Cu2SnSiP4 (Ama2)

Cu2SnSiP4 was built from Be2SnSiP4 (I-4) by replacing Be by Cu, then rearranging the Cu and Si atoms into a pattern of space group Ama2.

The geometry is from r2SCAN (VASP, 500 eV cutoff) under symmetry constraints. Values from the machine-learned potential PET-OMAD-S follow a separate relaxation.

Computing times, on virtual CPUs of a shared AMD EPYC server
Method | k-points | One run
r2SCAN (VASP) | 8×8×6 | 19 min on 16 CPUs
PET-OMAD-S | n/a | under 1 s on 1 CPU
One run is the wall time to compute the 16-atom cell from scratch, at fixed geometry with those k-points, plus any analysis of its bands, orbitals and charges, which differs between methods.

The formation energy's elemental references include orthorhombic P. The density of states is a broadened average over interpolated bands, and can be 20% or more from the value at the Fermi level itself. A review of the runs doubts the density of states, as the average over energy may be far from the value at the Fermi level itself, and can even change the other way.

The crystal is orthorhombic (Ama2). Its primitive cell in POSCAR format:
Cu2SnSiP4
1.0
-2.7065 -2.7065 -5.3587
-2.7065 -2.7065 5.3587
-5.3095 5.3095 0
Cu Si P Sn
4 2 8 2
Direct
0.9994 0.0025 0
0.4975 0.5006 0.5
0.5014 0.9986 0.75
0.5014 0.9986 0.25
0.0036 0.4964 0.25
0.0036 0.4964 0.75
0.3629 0.6344 0.2693
0.8656 0.1371 0.7693
0.3547 0.0749 0
0.8635 0.611 0.5
0.3629 0.6344 0.7307
0.8656 0.1371 0.2307
0.889 0.6365 0
0.4251 0.1453 0.5
0.4774 0.4734 0
0.0266 0.0226 0.5

At 0 K, PET-OMAD-S finds it unstable, with imaginary vibration in a supercell of 64 atoms (down to 43i cm⁻¹). In r2SCAN another ordering, of space group Fmm2, lies 18 meV/atom lower.

Formation energy (eV/atom): r2SCAN gives −0.099, PET-OMAD-S gives −0.067
Volume per atom (Å³): r2SCAN gives 19.25, PET-OMAD-S gives 18.99
Density of states within 0.4 eV of E_F (states/eV per atom): r2SCAN gives 0.33

It has no band gap in r2SCAN, and the states at the Fermi level are mainly P p and Cu d.